Orthorhombic YFe6Al6 from first principles

The starting structure is Materials Project mp-1216148.

VASP relaxed the atoms and the lattice in PBE, with PBE PAW potentials (Al, Fe_pv, Y_sv), a 520 eV cutoff, Gaussian smearing of 0.1 eV and 6×6×6 k-points along the computed cell's own vectors. The spins are collinear and spin–orbit coupling is left out, so no moment has an orbital part. An atom's moment is the part within a sphere round it, so the atoms' moments needn't add up to the cell's. In a test, such moments on V to Ni lay typically 0.2 to 0.4 μB from measured ordered moments. In a test, a search of spin orders like the one below ended with antiparallel spins for three in four known antiferromagnets, and with parallel ones for seven in eight ferromagnets.

Computing times, on virtual CPUs of a shared server
Method | k-points | Work | Runs | Total CPU time
PBE (VASP) | 6×6×6 | 1 cell of 13 atoms, relaxed | 6 | 3.7 h
A total includes any relaxation, mostly from another method's geometry, and further runs for band edges, spin states, other properties or references, whose cells and meshes can differ.

The PBE formation energy is against the pure elements, each relaxed by the same method, and has no fitted corrections. In a test on known compounds, such values lay typically 0.05 eV per atom from measured enthalpies, and over 0.18 in one case of ten. It doesn't show whether the crystal is stable against other compounds.

The crystal is orthorhombic, Immm (No. 71), with a = 4.987 Å, b = 8.504 Å, c = 8.630 Å. These and the sites are of the conventional cell, and the computed one has 13 atoms.

Element | Site | Position | Spin moment in PBE (μB)
Al | 4i | 0, 0, 0.3465 | −0.04
Al | 4g | 0, 0.3370, 0 | −0.03
Al | 4j | 1/2, 0, 0.1921 | −0.04
Fe | 8k | 1/4, 1/4, 1/4 | 1.78
Fe | 4h | 1/2, 0.2406, 0 | 1.87
Y | 2a | 0, 0, 0 | −0.21

Property | Method and value
Net spin moment of the 13-atom cell | PBE gives 10.02 μB
Formation energy | PBE gives −0.387 eV/atom
Volume | PBE gives 14.08 Å³ per atom

In PBE the state given has parallel spins, and no gap or one of under 0.1 eV. Its spins started with sizes of 3 μB on Fe. The crystal was first relaxed from a start with parallel spins, and two other patterns of signs were then tried at that geometry. The first state is the one given. The nearest other had antiparallel spins that cancel, and lay 15 meV per atom of Fe above it. An order that wasn't tried may lie lower. The relaxation kept the symmetry of the atoms and their starting spins. Any distortions of under 0.02 Å were then averaged out.